CsLiTe2 (P63/mmc)

This crystal was modelled from NaLiS2 (P63/mmc; itself made from NaS by substitution) by replacing S by Te, then replacing Na by Cs.

How was it computed?
GPAW relaxed the cell in PBE, with GPAW's PBE PAW data sets, plane waves to 500 eV, Gaussian smearing of 0.02 eV. That geometry also served for the hybrid HSE06 (VASP) and r2SCAN (VASP). A copy was also relaxed with the machine-learned potential MACE-MPA-0.

Computing times, on virtual CPUs of a shared server
Method | k-points | One run
PBE (GPAW) | 6×6×2 | 65 s on 2 CPUs
r2SCAN (VASP) | 6×6×2 | not given
HSE06 (VASP) | 3×3×1 | not given
MACE-MPA-0 | n/a | under 1 s on 1 CPU
One run is the wall time to compute the 8-atom cell from scratch, at fixed geometry with those k-points, plus any analysis of its bands, orbitals and charges, which differs between methods.

The cell's proportions changed by 22% as it relaxed. A machine-learned potential finds that this structure, once disturbed, distorts and gains at least 96 meV per atom. Spin-orbit coupling is left out of the properties listed below, though the crystal holds Te.

Where are the atoms?
data_CsLiTe2
_symmetry_space_group_name_H-M 'P63/mmc'
_symmetry_Int_Tables_number 194
_cell_length_a 5.014
_cell_length_b 5.014
_cell_length_c 15.285
_cell_angle_alpha 90
_cell_angle_beta 90
_cell_angle_gamma 120
loop_
_atom_site_label
_atom_site_fract_x
_atom_site_fract_y
_atom_site_fract_z
Li1 0.3333 0.6667 0.25
Cs1 0 0 0
Te1 0.6667 0.3333 0.1596

Cs has 6 Te at 3.79 Å; Li has 6 Te at 3.21 Å.

What does the calculation predict?
Band gap (eV): PBE gives 0.06, HSE06 gives 0.78, r2SCAN gives 0.28
Formation energy (eV/atom): PBE gives −0.678, MACE-MPA-0 gives −0.718
Volume per atom (Å³): PBE gives 41.60, MACE-MPA-0 gives 42.45

The PBE gap is so narrow that the bands may be crossed or inverted.

What is known of its stability?
At 0 K, MACE-MPA-0 finds it unstable, with imaginary vibration at the zone centre (down to 28i cm⁻¹).